Relaxed structures: TaAs

Hydrostatic pressure was applied to TaAs. The atoms and the lattice relaxed at each pressure.

TaAs (I41md), relaxed in PBEsol (VASP):
{"group": "I4_1md", "cell": {"a": 3.432, "c": 11.601}, "sites": [["As", "4a", 0, 0, 0.9177], ["Ta", "4a", 0, 0, 0.4997]]}

TaAs (I41md), relaxed in LDA (ABINIT):
{"group": "I4_1md", "cell": {"a": 3.399, "c": 11.508}, "sites": [["As", "4a", 0, 0, 0.9176], ["Ta", "4a", 0, 0, 0.4998]]}

TaAs (I41md), at 4 GPa, relaxed in PBEsol (VASP):
{"group": "I4_1md", "cell": {"a": 3.416, "c": 11.478}, "sites": [["As", "4a", 0, 0, 0.9179], ["Ta", "4a", 0, 0, 0.4995]]}

TaAs (I41md), at 4 GPa, relaxed in LDA (ABINIT):
{"group": "I4_1md", "cell": {"a": 3.383, "c": 11.385}, "sites": [["As", "4a", 0, 0, 0.9179], ["Ta", "4a", 0, 0, 0.4995]]}

TaAs (I41md), at 4 GPa, relaxed in optB88-vdW (CP2K):
{"group": "I4_1md", "cell": {"a": 3.448, "c": 11.677}, "sites": [["As", "4a", 0, 0, 0.9176], ["Ta", "4a", 0, 0, 0.4998]]}

TaAs (I41md), at 8 GPa, relaxed in PBEsol (VASP):
{"group": "I4_1md", "cell": {"a": 3.399, "c": 11.377}, "sites": [["As", "4a", 0, 0, 0.9181], ["Ta", "4a", 0, 0, 0.4993]]}

TaAs (I41md), at 8 GPa, relaxed in LDA (ABINIT):
{"group": "I4_1md", "cell": {"a": 3.367, "c": 11.29}, "sites": [["As", "4a", 0, 0, 0.918], ["Ta", "4a", 0, 0, 0.4994]]}

TaAs (I41md), at 8 GPa, relaxed in optB88-vdW (CP2K):
{"group": "I4_1md", "cell": {"a": 3.429, "c": 11.565}, "sites": [["As", "4a", 0, 0, 0.9177], ["Ta", "4a", 0, 0, 0.4997]]}

TaAs (I41md), at 12 GPa, relaxed in PBEsol (VASP):
{"group": "I4_1md", "cell": {"a": 3.383, "c": 11.29}, "sites": [["As", "4a", 0, 0, 0.9182], ["Ta", "4a", 0, 0, 0.4992]]}

TaAs (I41md), at 12 GPa, relaxed in LDA (ABINIT):
{"group": "I4_1md", "cell": {"a": 3.352, "c": 11.205}, "sites": [["As", "4a", 0, 0, 0.9181], ["Ta", "4a", 0, 0, 0.4993]]}

TaAs (I41md), at 12 GPa, relaxed in optB88-vdW (CP2K):
{"group": "I4_1md", "cell": {"a": 3.413, "c": 11.453}, "sites": [["As", "4a", 0, 0, 0.9179], ["Ta", "4a", 0, 0, 0.4995]]}
